Relaxed structures: CsUAgSe3

In CsUAgSe3, every Se atom was replaced by S or Te. Each began in the structure of CsUAgSe3, and the atoms and the lattice relaxed within its symmetry.

CsUAgS3 (Cmcm), spin-polarized, relaxed in PBEsol:
{"group": "Cmcm", "cell": {"a": 4.04, "b": 15.153, "c": 10.308}, "sites": [["Ag", "4c", 0, 0.4562, 0.25], ["Cs", "4c", 0, 0.2599, 0.75], ["S", "4c", 0, 0.0554, 0.25], ["S", "8f", 0, 0.3842, 0.0376], ["U", "4a", 0, 0, 0]]}
